Relaxed structures from a DFT study of Mn on C's site in SiC (F-43m)

They can include metastable forms and reference structures, such as a clean host or a free molecule. Learned potentials proposed many of the starting structures, and made any amorphous part.

A periodic cell (C35MnSi36, charge +3, atomic moments summing to 1.8 μB), relaxed in r2SCAN:
72
Lattice="0 -4.3567 8.7134 8.7134 0 4.3567 -4.3567 8.7134 0" pbc="T T T"
C -1.092 3.272 1.083
Si -2.2 4.363 2.209
Si 2.17 4.396 2.196
Si -0.005 6.527 2.22
Si -0.102 2.283 2.283
Si 2.212 -0.037 2.365
C 1.058 -1.099 3.314
C -1.091 1.082 3.272
C 3.273 1.12 3.313
C 1.1 3.277 3.267
C -1.107 5.452 3.283
C 3.251 5.463 3.29
C 1.067 7.641 3.276
Si 4.167 8.677 4.326
Si -0.011 0.01 4.392
Si 4.359 0.014 4.388
Si 2.174 2.2 4.388
Si 6.497 2.194 4.368
Si -0.01 4.375 4.367
Si 4.335 4.356 4.367
Si -2.185 6.54 4.384
Si 2.145 6.535 4.365
C 1.078 1.111 5.449
C -1.083 3.264 5.437
C 3.25 -1.076 5.462
C 5.435 1.105 5.466
C 3.256 3.284 5.458
C 5.43 5.441 5.462
C -3.291 5.46 5.451
C 1.074 5.455 5.46
C 3.217 7.613 5.477
Si -2.203 4.34 6.421
Si -0.019 -2.159 6.546
Si 4.363 -2.137 6.531
Si 2.174 0.042 6.532
Si 6.503 0.012 6.548
Si -0.002 2.183 6.54
Si 4.343 2.197 6.547
Si 2.182 4.374 6.536
Si 4.341 6.54 6.552
C 1.06 -1.03 7.61
C -1.088 1.084 7.618
C 3.26 1.108 7.635
C -3.264 3.263 7.638
C 1.098 3.268 7.618
C 5.434 3.276 7.639
C -1.105 5.477 7.64
C 3.252 5.458 7.634
C 5.431 -1.074 7.652
Si 6.535 -2.16 8.722
Si 2.213 -1.961 8.678
Si -0.006 0.027 8.723
Si 4.357 0.039 8.721
Si -2.184 2.06 8.712
Si 2.18 2.183 8.727
Si 6.512 2.19 8.721
Si 0.116 4.343 8.732
Si 4.334 4.367 8.713
Mn -2.331 4.542 8.862
C 5.44 -3.241 9.816
C 7.61 -1.078 9.814
C 3.275 -1.024 9.837
C 1.071 1.115 9.814
C 5.443 1.115 9.825
C -1.099 3.268 9.801
C 3.257 3.285 9.819
Si 4.345 -2.156 10.909
Si 6.519 -0.001 10.895
Si 4.313 2.171 10.893
Si 2.156 4.363 10.898
C 7.577 -3.237 11.977
C 5.431 -1.072 11.992

A periodic cell (C35MnSi36, charge +3, atomic moments summing to 3.4 μB), relaxed in r2SCAN:
72
Lattice="0 -4.3567 8.7134 8.7134 0 4.3567 -4.3567 8.7134 0" pbc="T T T"
C -1.088 3.27 1.083
Si -2.199 4.362 2.207
Si 2.174 4.397 2.192
Si 0.002 6.531 2.206
Si -0.085 2.265 2.268
Si 2.251 -0.073 2.438
C 1.047 -1.103 3.322
C -1.088 1.078 3.268
C 3.28 1.133 3.321
C 1.106 3.272 3.262
C -1.104 5.454 3.276
C 3.256 5.462 3.284
C 1.069 7.637 3.276
Si 4.097 8.604 4.295
Si -0.019 0.011 4.403
Si 4.371 0.008 4.394
Si 2.172 2.207 4.397
Si 6.5 2.197 4.37
Si -0.012 4.366 4.36
Si 4.334 4.362 4.369
Si -2.179 6.529 4.391
Si 2.133 6.514 4.358
C -1.086 3.262 5.437
C 3.257 -1.074 5.457
C 1.074 1.112 5.454
C 5.438 1.109 5.467
C 3.256 3.286 5.463
C 1.072 5.441 5.454
C 5.425 5.442 5.467
C -3.295 5.459 5.45
C 3.19 7.585 5.485
Si -2.184 4.363 6.427
Si -0.014 -2.163 6.549
Si 4.372 -2.143 6.523
Si 2.183 0.045 6.528
Si -0.007 2.189 6.547
Si 4.344 2.199 6.548
Si 2.176 4.37 6.543
Si 6.501 0.007 6.553
Si 4.332 6.527 6.556
C 5.433 -1.076 7.646
C 1.067 -1.035 7.612
C -1.095 1.095 7.63
C 3.263 1.108 7.633
C -3.285 3.26 7.619
C 1.089 3.269 7.627
C 5.435 3.277 7.638
C -1.078 5.463 7.607
C 3.248 5.455 7.641
Si 6.535 -2.157 8.726
Si 2.285 -1.926 8.651
Si -0.006 0.029 8.725
Si 4.376 0.049 8.715
Si -2.201 2.087 8.723
Si 2.176 2.187 8.72
Si 6.518 2.193 8.72
Si 0.093 4.377 8.713
Si 4.332 4.363 8.715
Mn -2.418 4.601 8.886
C 5.437 -3.239 9.817
C 7.609 -1.078 9.825
C 3.304 -1.009 9.839
C 1.075 1.11 9.809
C 5.452 1.112 9.818
C -1.108 3.288 9.811
C 3.252 3.28 9.812
Si 4.36 -2.149 10.911
Si 6.522 0.006 10.904
Si 4.322 2.17 10.875
Si 2.147 4.357 10.884
C 7.572 -3.239 11.976
C 5.433 -1.067 12

A periodic cell (C35MnSi36, charge +1, atomic moments summing to 1.9 μB), relaxed in r2SCAN:
72
Lattice="0 -4.3567 8.7134 8.7134 0 4.3567 -4.3567 8.7134 0" pbc="T T T"
C -1.066 3.249 1.067
Si 0.087 2.09 2.09
Si -2.163 4.34 2.187
Si 2.176 4.387 2.192
Si -0.013 6.538 2.195
Si 2.279 -0.094 2.458
C 1.113 3.249 3.239
C -1.061 1.074 3.252
C -1.094 5.44 3.276
C 3.259 5.464 3.283
C 1.076 7.628 3.275
C 1.064 -1.135 3.353
C 3.315 1.122 3.351
Si -2.161 2.191 4.346
Si -0.006 4.333 4.341
Si 4.077 8.619 4.257
Si -0.016 0.007 4.388
Si 4.389 0.007 4.402
Si 2.181 2.211 4.38
Si 6.508 2.202 4.36
Si 4.343 4.371 4.371
Si -2.178 6.502 4.401
Si 2.134 6.507 4.364
C 1.079 1.122 5.441
C -1.093 3.272 5.448
C 1.066 5.428 5.447
C 3.265 -1.083 5.456
C 5.456 1.102 5.474
C 3.263 3.29 5.467
C -3.288 5.44 5.473
C 5.443 5.444 5.465
C 3.193 7.578 5.476
Si -0.018 -2.165 6.542
Si 4.351 -2.168 6.541
Si 2.178 0.052 6.508
Si -0.01 2.196 6.543
Si 4.358 2.198 6.546
Si -2.196 4.359 6.515
Si 2.169 4.369 6.549
Si 6.523 0.004 6.56
Si 4.35 6.531 6.555
C 5.433 -1.083 7.637
C 1.061 -1.006 7.576
C -1.106 1.114 7.632
C 3.263 1.11 7.626
C -3.285 3.28 7.647
C 1.073 3.28 7.634
C 5.449 3.275 7.632
C -1.113 5.457 7.634
C 3.254 5.454 7.641
Si 2.273 -1.906 8.612
Si 6.525 -2.163 8.724
Si -0.016 0.032 8.716
Si 4.379 0.05 8.714
Si -2.2 2.157 8.734
Si 2.167 2.19 8.717
Si 0.01 4.375 8.723
Si 4.346 4.361 8.718
Mn 1.698 -3.887 9.187
C 5.413 -3.247 9.8
C 7.602 -1.076 9.821
C 3.307 -1.005 9.826
C 1.077 1.106 9.81
C 5.457 1.124 9.808
C -1.109 3.285 9.82
C 3.251 3.278 9.805
Si 4.348 -2.155 10.905
Si 6.52 0.02 10.905
Si 4.342 2.194 10.892
Si 2.129 4.361 10.864
C 7.536 -3.239 11.936
C 5.428 -1.064 11.992

A periodic cell (C35MnSi36, charge +1, atomic moments summing to 3 μB), relaxed in r2SCAN:
72
Lattice="0 -4.3567 8.7134 8.7134 0 4.3567 -4.3567 8.7134 0" pbc="T T T"
C -1.134 3.312 1.093
Si -0.106 2.204 2.207
Si -2.209 4.379 2.206
Si 2.167 4.372 2.193
Si 0.007 6.53 2.208
Si 2.231 -0.038 2.335
C 1.063 -1.087 3.318
C -1.132 1.09 3.309
C 3.281 1.115 3.32
C 1.082 3.263 3.257
C -1.106 5.459 3.284
C 3.247 5.463 3.285
C 1.078 7.64 3.284
Si -0.024 0.02 4.386
Si 4.364 0.015 4.39
Si 8.559 0.041 4.393
Si 2.164 2.197 4.373
Si 6.497 2.217 4.37
Si -0.008 4.362 4.352
Si 4.329 4.367 4.368
Si -2.186 6.545 4.385
Si 2.16 6.544 4.367
C -1.088 3.264 5.433
C 1.086 5.453 5.444
C 3.26 -1.075 5.461
C 1.076 1.109 5.452
C 5.44 1.111 5.47
C 3.252 3.281 5.456
C -3.292 5.462 5.456
C 5.411 5.455 5.468
C 3.214 7.632 5.483
Si -2.183 4.358 6.442
Si 4.367 -2.154 6.529
Si 2.173 0.034 6.535
Si -0.009 2.189 6.541
Si 4.344 2.198 6.548
Si 2.178 4.375 6.535
Si -0.017 -2.159 6.558
Si 6.505 0.018 6.567
Si 4.338 6.563 6.553
C 5.428 -1.079 7.644
C 1.069 -1.04 7.619
C -1.09 1.084 7.62
C 3.26 1.104 7.634
C -3.273 3.248 7.61
C 1.102 3.263 7.619
C 5.425 3.284 7.644
C -1.052 5.449 7.587
C 3.252 5.463 7.633
Si 6.532 -2.157 8.724
Si 2.235 -2.028 8.664
Si -0.014 0.017 8.731
Si 4.356 0.029 8.72
Si -2.189 2.082 8.718
Si 2.178 2.181 8.729
Si 6.505 2.187 8.732
Si 0.101 4.361 8.714
Si 4.332 4.374 8.722
Mn -2.345 4.522 8.884
C 5.444 -3.245 9.819
C 7.61 -1.077 9.818
C 3.277 -1.039 9.826
C 1.082 1.097 9.815
C 5.426 1.109 9.826
C -1.053 3.234 9.809
C 3.251 3.285 9.818
Si 4.338 -2.162 10.902
Si 6.514 0.006 10.897
Si 4.327 2.187 10.903
Si 2.162 4.37 10.907
C 7.571 -3.224 11.988
C 5.416 -1.067 11.988

A periodic cell (C35MnSi36, charge -1), relaxed in r2SCAN:
72
Lattice="0 -4.3567 8.7134 8.7134 0 4.3567 -4.3567 8.7134 0" pbc="T T T"
C -1.05 3.232 1.061
Si 0.144 2.029 2.032
Si -2.152 4.331 2.18
Si -0.019 6.541 2.179
Si 2.237 -0.051 2.368
C -1.041 1.064 3.236
C 1.122 3.232 3.219
C -1.086 5.43 3.275
C 3.261 5.459 3.273
C 1.075 7.618 3.27
C 1.088 -1.13 3.358
C 3.312 1.1 3.353
Si -2.143 2.179 4.338
Si 6.514 2.19 4.346
Si 0.002 4.317 4.333
Si 4.168 8.659 4.303
Si 0.001 -0.005 4.385
Si 4.384 0 4.394
Si 2.19 2.195 4.367
Si 4.346 4.37 4.363
Si -2.173 6.506 4.398
Si 2.141 6.51 4.359
C 1.087 1.119 5.439
C -1.089 3.265 5.443
C 1.073 5.417 5.433
C 3.276 -1.088 5.457
C 5.461 1.096 5.468
C 3.264 3.284 5.461
C -3.288 5.439 5.465
C 5.442 5.433 5.467
C 3.186 7.578 5.455
Si 2.183 0.041 6.512
Si 6.534 -0.007 6.546
Si -0.011 2.191 6.543
Si 4.363 2.192 6.538
Si -2.205 4.368 6.522
Si 2.17 4.367 6.544
Si -0.007 6.525 6.544
Si 4.366 6.561 6.539
Si -0.003 -2.182 6.57
C 5.441 -1.085 7.63
C 1.081 -1.002 7.582
C -1.108 1.112 7.633
C 3.271 1.109 7.618
C -3.28 3.254 7.615
C 1.073 3.277 7.633
C 5.456 3.267 7.628
C -1.086 5.449 7.606
C 3.261 5.457 7.63
Si 6.53 -2.166 8.725
Si 2.23 -2 8.654
Si -0.007 0.027 8.705
Si 4.377 0.039 8.709
Si -2.213 2.17 8.744
Si 2.167 2.185 8.713
Si -0.007 4.385 8.733
Si 4.35 4.362 8.716
Mn 1.774 -3.969 9.11
C 5.42 -3.25 9.799
C 7.614 -1.085 9.824
C 3.304 -1.003 9.802
C 1.081 1.099 9.807
C 5.465 1.116 9.795
C -1.081 3.255 9.816
C 3.252 3.272 9.799
Si 4.323 -2.172 10.886
Si 2.187 0.021 10.889
Si 6.523 0.016 10.9
Si 4.361 2.198 10.894
Si 2.133 4.358 10.871
C 7.532 -3.262 11.943
C 5.423 -1.073 11.982

A periodic cell (C35MnSi36, charge -1, atomic moments summing to 1.3 μB), relaxed in r2SCAN:
72
Lattice="0 -4.3567 8.7134 8.7134 0 4.3567 -4.3567 8.7134 0" pbc="T T T"
C -1.049 3.234 1.062
Si 0.139 2.018 2.029
Si -2.151 4.335 2.175
Si -0.014 6.53 2.184
Si 2.216 -0.031 2.357
C -1.044 1.062 3.236
C 1.119 3.234 3.219
C 1.082 -1.132 3.341
C 3.313 1.1 3.34
C -1.089 5.43 3.27
C 3.266 5.458 3.279
C 1.077 7.616 3.267
Si -2.141 2.174 4.33
Si 0.002 4.321 4.327
Si 4.089 8.613 4.325
Si -0.001 -0.002 4.375
Si 4.384 0.002 4.388
Si 2.188 2.192 4.362
Si 6.524 2.185 4.353
Si 4.35 4.37 4.365
Si -2.173 6.502 4.387
Si 2.125 6.487 4.359
C 1.087 1.114 5.438
C -1.084 3.26 5.438
C 1.06 5.408 5.437
C 3.275 -1.093 5.453
C 5.461 1.093 5.463
C 3.266 3.281 5.458
C -3.28 5.434 5.463
C 5.446 5.438 5.461
C 3.16 7.542 5.477
Si 2.187 0.042 6.506
Si -0.006 2.184 6.54
Si 4.365 2.187 6.536
Si -2.188 4.357 6.509
Si 2.169 4.364 6.543
Si -0.003 6.526 6.542
Si -0.005 -2.182 6.551
Si 6.527 -0.003 6.553
Si 4.355 6.531 6.55
C 5.44 -1.089 7.635
C 1.084 -1.016 7.582
C -1.101 1.108 7.631
C 3.272 1.107 7.619
C -3.28 3.273 7.639
C 1.076 3.276 7.633
C 5.459 3.267 7.622
C 3.259 5.444 7.636
C -1.104 5.455 7.625
Si 6.529 -2.175 8.724
Si 2.296 -1.917 8.663
Si -0.006 0.023 8.71
Si 4.395 0.059 8.71
Si -2.197 2.166 8.738
Si 2.173 2.183 8.712
Si -0.005 4.373 8.73
Si 4.356 4.358 8.712
Mn 1.688 -3.866 9.098
C 5.416 -3.256 9.8
C 7.615 -1.086 9.821
C 3.34 -0.976 9.827
C 1.087 1.099 9.805
C 5.474 1.124 9.803
C -1.096 3.263 9.81
C 3.26 3.27 9.799
Si 4.343 -2.168 10.901
Si 2.186 0.03 10.902
Si 6.53 0.017 10.902
Si 4.358 2.193 10.896
Si 2.138 4.355 10.864
C 7.548 -3.266 11.935
C 5.436 -1.074 11.991

A periodic cell (C35MnSi36, atomic moments summing to 1.1 μB), relaxed in r2SCAN:
72
Lattice="0 -4.3567 8.7134 8.7134 0 4.3567 -4.3567 8.7134 0" pbc="T T T"
C -1.061 3.244 1.069
Si 0.116 2.059 2.06
Si -2.159 4.339 2.187
Si 2.18 4.385 2.189
Si -0.019 6.544 2.19
Si 2.272 -0.024 2.401
C -1.052 1.075 3.247
C 1.116 3.243 3.235
C 1.085 -1.114 3.34
C -1.092 5.439 3.278
C 3.257 5.467 3.283
C 1.071 7.628 3.277
C 3.325 1.124 3.37
Si -2.154 2.188 4.344
Si -0.006 4.329 4.341
Si 4.069 8.64 4.257
Si -0.004 0.007 4.384
Si 4.386 0.008 4.408
Si 2.187 2.207 4.382
Si 6.506 2.204 4.357
Si 4.342 4.376 4.371
Si -2.176 6.516 4.394
Si 2.131 6.509 4.366
C 1.083 1.121 5.448
C 1.064 5.425 5.447
C 3.269 -1.083 5.463
C 5.46 1.104 5.478
C -1.096 3.27 5.45
C 3.263 3.294 5.47
C -3.289 5.448 5.469
C 5.442 5.444 5.469
C 3.182 7.576 5.471
Si 2.178 0.041 6.522
Si -0.009 2.197 6.546
Si 4.357 2.199 6.547
Si -2.196 4.374 6.52
Si -0.013 -2.165 6.556
Si 4.344 -2.177 6.551
Si 6.527 0.004 6.56
Si 2.167 4.372 6.552
Si 4.356 6.55 6.554
C 5.433 -1.079 7.638
C 1.075 -1.018 7.596
C -1.105 1.114 7.633
C 3.265 1.112 7.626
C -3.294 3.277 7.642
C 1.073 3.282 7.638
C 5.45 3.276 7.634
C -1.102 5.452 7.626
C 3.255 5.461 7.64
Si 6.523 -2.16 8.728
Si 2.243 -1.984 8.679
Si -0.01 0.027 8.715
Si 4.372 0.048 8.717
Si -2.197 2.16 8.742
Si 2.165 2.19 8.718
Si -0.008 4.381 8.727
Si 4.347 4.367 8.72
Mn 1.692 -3.962 9.141
C 5.405 -3.244 9.797
C 7.609 -1.073 9.821
C 3.304 -0.997 9.821
C 1.076 1.107 9.813
C 5.457 1.126 9.805
C -1.094 3.274 9.819
C 3.248 3.281 9.804
Si 4.334 -2.155 10.902
Si 6.521 0.023 10.903
Si 4.345 2.2 10.896
Si 2.118 4.365 10.862
C 7.512 -3.238 11.923
C 5.425 -1.059 11.991

A periodic cell (C35MnSi36, atomic moments summing to 2.1 μB), relaxed in r2SCAN:
72
Lattice="0 -4.3567 8.7134 8.7134 0 4.3567 -4.3567 8.7134 0" pbc="T T T"
C -1.058 3.243 1.076
Si 0.112 2.058 2.062
Si -2.161 4.342 2.179
Si 2.172 4.389 2.192
Si -0.013 6.529 2.196
Si 2.277 -0.091 2.466
C -1.051 1.083 3.242
C 1.105 3.245 3.234
C -1.094 5.432 3.277
C 3.256 5.459 3.282
C 1.076 7.625 3.276
C 1.064 -1.141 3.358
C 3.323 1.116 3.36
Si -2.154 2.18 4.344
Si -0.001 4.335 4.343
Si 4.07 8.622 4.263
Si -0.018 0.013 4.381
Si 4.393 0.009 4.411
Si 2.179 2.208 4.375
Si 6.516 2.2 4.362
Si 4.343 4.375 4.372
Si -2.175 6.494 4.405
Si 2.132 6.498 4.366
C 1.076 1.124 5.436
C -1.094 3.272 5.446
C 3.265 -1.084 5.458
C 5.464 1.103 5.475
C 3.262 3.288 5.466
C -3.289 5.436 5.472
C 1.061 5.426 5.451
C 5.44 5.442 5.467
C 3.187 7.57 5.477
Si -0.019 -2.17 6.538
Si 4.351 -2.175 6.543
Si 2.18 0.062 6.5
Si -0.015 2.192 6.542
Si 4.359 2.194 6.544
Si -2.197 4.36 6.521
Si 2.167 4.371 6.549
Si 6.53 0.01 6.561
Si 4.346 6.526 6.552
C 5.433 -1.08 7.637
C 1.06 -0.997 7.569
C -1.106 1.111 7.633
C 3.263 1.113 7.625
C -3.282 3.274 7.643
C 1.067 3.281 7.637
C 5.455 3.273 7.629
C -1.121 5.462 7.635
C 3.255 5.452 7.64
Si 2.283 -1.879 8.606
Si 6.523 -2.166 8.724
Si -0.021 0.032 8.721
Si 4.387 0.065 8.715
Si -2.202 2.158 8.735
Si 2.167 2.188 8.72
Si -0.004 4.38 8.727
Si 4.348 4.36 8.717
Mn 1.667 -3.821 9.226
C 5.411 -3.249 9.799
C 7.605 -1.076 9.82
C 3.316 -0.992 9.825
C 1.078 1.105 9.81
C 5.46 1.128 9.809
C -1.111 3.274 9.824
C 3.253 3.276 9.805
Si 4.347 -2.161 10.9
Si 6.519 0.023 10.903
Si 4.341 2.186 10.893
Si 2.128 4.361 10.86
C 7.53 -3.242 11.925
C 5.427 -1.067 11.991

A periodic cell (C35MnSi36, charge +2, atomic moments summing to 2.6 μB), relaxed in r2SCAN:
72
Lattice="0 -4.3567 8.7134 8.7134 0 4.3567 -4.3567 8.7134 0" pbc="T T T"
C -1.085 3.266 1.079
Si -0.056 2.238 2.237
Si -2.191 4.361 2.205
Si 2.176 4.393 2.189
Si -0.004 6.537 2.205
Si 2.235 -0.049 2.404
C 1.062 -1.109 3.334
C -1.081 1.08 3.265
C 3.292 1.121 3.334
C 1.107 3.268 3.259
C -1.1 5.451 3.28
C 3.255 5.463 3.284
C 1.072 7.634 3.278
Si 4.127 8.659 4.298
Si -0.012 0.008 4.395
Si 4.372 0.009 4.395
Si 2.179 2.202 4.389
Si 6.497 2.197 4.363
Si -0.01 4.362 4.36
Si 4.335 4.365 4.368
Si -2.181 6.529 4.393
Si 2.141 6.525 4.364
C 1.077 1.115 5.45
C -1.089 3.266 5.439
C 3.26 -1.078 5.462
C 5.443 1.106 5.471
C 3.259 3.287 5.463
C 1.074 5.444 5.455
C 5.43 5.442 5.466
C -3.292 5.454 5.458
C 3.204 7.601 5.476
Si -0.019 -2.162 6.546
Si 4.36 -2.152 6.537
Si 2.178 0.043 6.525
Si -0.007 2.191 6.544
Si 4.348 2.198 6.548
Si -2.19 4.361 6.456
Si 2.177 4.372 6.543
Si 6.509 0.007 6.552
Si 4.343 6.543 6.555
C 5.433 -1.077 7.643
C 1.063 -1.024 7.601
C -1.099 1.096 7.625
C 3.262 1.107 7.632
C -3.28 3.265 7.627
C 1.09 3.271 7.625
C 5.438 3.277 7.638
C -1.09 5.452 7.618
C 3.253 5.459 7.637
Si 6.531 -2.159 8.724
Si 2.234 -1.959 8.656
Si -0.008 0.031 8.719
Si 4.366 0.04 8.716
Si -2.193 2.099 8.726
Si 2.175 2.186 8.721
Si 6.524 2.193 8.719
Si 0.077 4.368 8.716
Si 4.336 4.367 8.718
Mn -2.428 4.597 8.956
C 5.431 -3.243 9.81
C 7.606 -1.075 9.819
C 3.287 -1.022 9.829
C 1.076 1.107 9.812
C 5.446 1.113 9.815
C -1.09 3.268 9.811
C 3.252 3.28 9.811
Si 4.346 -2.158 10.906
Si 6.518 0.008 10.9
Si 4.329 2.182 10.887
Si 2.143 4.362 10.883
C 7.554 -3.236 11.961
C 5.426 -1.067 11.993

A periodic cell (C35MnSi36, charge +4, atomic moments summing to 1 μB), relaxed in r2SCAN:
72
Lattice="0 -4.3567 8.7134 8.7134 0 4.3567 -4.3567 8.7134 0" pbc="T T T"
C -1.093 3.274 1.085
Si -2.2 4.364 2.207
Si 2.171 4.391 2.193
Si 0.017 6.531 2.227
Si -0.123 2.304 2.306
Si 2.201 -0.014 2.357
C 1.059 -1.089 3.302
C -1.093 1.084 3.276
C 3.272 1.122 3.307
C 1.102 3.279 3.27
C -1.107 5.462 3.273
C 3.257 5.465 3.286
C 1.074 7.648 3.279
Si 8.532 -0.019 4.336
Si -0.01 0.011 4.391
Si 4.359 0.018 4.387
Si 2.176 2.197 4.39
Si 6.497 2.195 4.367
Si -0.002 4.383 4.361
Si 4.336 4.35 4.36
Si -2.184 6.549 4.375
Si 2.155 6.54 4.364
C 1.083 1.104 5.45
C -1.076 3.26 5.427
C -3.29 5.462 5.444
C 3.251 -1.078 5.461
C 5.437 1.104 5.464
C 3.261 3.282 5.454
C 5.43 5.442 5.459
C 1.076 5.459 5.463
C 3.226 7.621 5.477
Si -2.171 4.357 6.385
Si -0.017 -2.159 6.546
Si 4.371 -2.126 6.523
Si 2.176 0.032 6.537
Si 6.505 0.016 6.548
Si 0.008 2.178 6.53
Si 4.345 2.193 6.545
Si 2.193 4.374 6.53
Si 4.341 6.544 6.551
C 1.065 -1.051 7.621
C -1.078 1.079 7.61
C 3.262 1.103 7.635
C -3.269 3.288 7.643
C 1.109 3.26 7.607
C 5.435 3.277 7.635
C -1.109 5.451 7.641
C 3.258 5.46 7.629
C 5.431 -1.078 7.654
Si 6.543 -2.16 8.717
Si 2.204 -2.004 8.689
Si 0.001 0.018 8.727
Si 4.351 0.028 8.72
Si -2.177 2.031 8.703
Si 2.187 2.178 8.721
Si 6.506 2.188 8.718
Si 0.152 4.354 8.7
Si 4.337 4.366 8.706
Mn -2.289 4.459 8.82
C 5.445 -3.244 9.814
C 7.614 -1.079 9.813
C 3.266 -1.043 9.833
C 1.073 1.117 9.809
C 5.441 1.112 9.825
C -1.104 3.295 9.805
C 3.258 3.29 9.812
Si 4.347 -2.16 10.908
Si 6.518 -0.009 10.889
Si 4.302 2.17 10.875
Si 2.164 4.365 10.898
C 7.583 -3.234 11.98
C 5.433 -1.075 11.987

A periodic cell (C35MnSi36, charge +4, atomic moments summing to 2.7 μB), relaxed in r2SCAN:
72
Lattice="0 -4.3567 8.7134 8.7134 0 4.3567 -4.3567 8.7134 0" pbc="T T T"
C -1.093 3.273 1.088
Si -2.205 4.363 2.21
Si 2.168 4.398 2.2
Si -0.001 6.522 2.215
Si -0.119 2.299 2.304
Si 2.229 -0.028 2.409
C 1.05 -1.087 3.306
C -1.092 1.079 3.276
C 3.277 1.137 3.32
C 1.102 3.276 3.271
C -1.11 5.456 3.278
C 3.251 5.462 3.287
C 1.063 7.643 3.272
Si 4.144 8.629 4.306
Si -0.015 0.011 4.402
Si 4.365 0.015 4.393
Si 2.172 2.205 4.402
Si 6.502 2.193 4.372
Si -0.012 4.377 4.364
Si 4.33 4.355 4.369
Si -2.18 6.542 4.381
Si 2.139 6.525 4.36
C -1.078 3.261 5.433
C -3.294 5.468 5.443
C 3.251 -1.071 5.457
C 1.077 1.107 5.459
C 5.437 1.109 5.467
C 3.255 3.286 5.465
C 5.425 5.442 5.466
C 1.074 5.45 5.456
C 3.206 7.6 5.479
Si -2.211 4.333 6.391
Si -0.016 -2.163 6.548
Si 4.37 -2.136 6.514
Si 2.182 0.038 6.537
Si 6.502 0.011 6.546
Si -0.002 2.182 6.545
Si 4.343 2.196 6.548
Si 2.181 4.374 6.54
Si 4.335 6.535 6.553
C 1.063 -1.05 7.628
C -1.085 1.085 7.626
C 3.26 1.109 7.638
C -3.273 3.248 7.608
C 1.092 3.272 7.625
C 5.433 3.277 7.64
C -1.099 5.48 7.626
C 3.25 5.46 7.637
C 5.431 -1.075 7.651
Si 6.538 -2.158 8.724
Si 2.268 -1.933 8.68
Si -0.006 0.022 8.73
Si 4.367 0.044 8.718
Si -2.207 2.049 8.701
Si 2.178 2.183 8.724
Si 6.509 2.189 8.719
Si 0.123 4.364 8.728
Si 4.329 4.363 8.709
Mn -2.332 4.522 8.816
C 5.443 -3.232 9.822
C 7.613 -1.079 9.821
C 3.294 -1.011 9.849
C 1.07 1.114 9.811
C 5.451 1.113 9.824
C -1.119 3.292 9.808
C 3.252 3.285 9.814
Si 4.358 -2.148 10.918
Si 6.522 -0.004 10.9
Si 4.303 2.158 10.873
Si 2.155 4.359 10.894
C 7.584 -3.239 11.98
C 5.437 -1.068 12

A periodic cell (C35MnSi36, charge +3, atomic moments summing to 3.4 μB), relaxed in r2SCAN:
72
Lattice="0 -4.3567 8.7134 8.7134 0 4.3567 -4.3567 8.7134 0" pbc="T T T"
C -1.152 3.295 1.061
Mn 1.929 2.018 1.943
Si -2.23 4.382 2.175
Si 0 6.517 2.174
Si 2.255 -0.25 2.257
Si -0.259 2.254 2.274
C 3.243 1.095 3.246
C 1.072 7.633 3.247
C 1.038 -1.127 3.277
C -1.178 1.071 3.296
C 1.068 3.299 3.271
C -1.113 5.451 3.251
C 3.265 5.476 3.268
Si 6.499 2.186 4.344
Si 4.339 4.363 4.343
Si 2.155 6.544 4.339
Si -0.038 0.001 4.354
Si 4.354 -0.013 4.355
Si 2.15 2.196 4.449
Si -0.043 4.382 4.362
Si -2.192 6.511 4.37
C 3.246 -1.083 5.423
C 1.051 1.089 5.432
C 5.417 1.099 5.426
C -1.109 3.264 5.429
C 3.261 3.281 5.439
C -3.295 5.441 5.433
C 1.092 5.452 5.416
C 5.414 5.455 5.426
C 3.254 7.649 5.451
Si -0.027 -2.171 6.494
Si 2.169 0.02 6.503
Si 6.485 0.003 6.524
Si -0.028 2.184 6.529
Si 4.34 2.188 6.528
Si -2.192 4.355 6.496
Si 2.16 4.366 6.525
Si 0.01 6.547 6.488
Si 4.321 6.515 6.52
C -1.062 5.423 7.546
C 1.05 -1.069 7.569
C 5.42 -1.09 7.608
C -1.107 1.083 7.604
C 3.245 1.095 7.603
C -3.262 3.284 7.62
C 1.073 3.268 7.599
C 5.419 3.275 7.612
C 3.242 5.447 7.607
Si 2.268 -2.109 8.461
Si 6.522 -2.173 8.684
Si -0.023 0.003 8.696
Si 4.353 0.029 8.673
Si -2.196 2.15 8.69
Si 2.166 2.194 8.684
Si 6.477 2.196 8.726
Si 0.002 4.354 8.684
Si 4.329 4.361 8.695
C 5.443 -3.271 9.777
C 3.265 -1.065 9.784
C 7.592 -1.089 9.783
C 1.068 1.102 9.769
C 5.412 1.094 9.809
C -1.081 3.229 9.756
C 3.25 3.271 9.788
Si 4.441 -2.169 10.863
Si 6.52 0.007 10.874
Si 2.166 0.126 10.878
Si 4.335 2.189 10.868
Si 2.166 4.347 10.867
C 7.611 -3.242 11.974
C 5.432 -1.079 11.972
Si 4.262 4.287 12.976
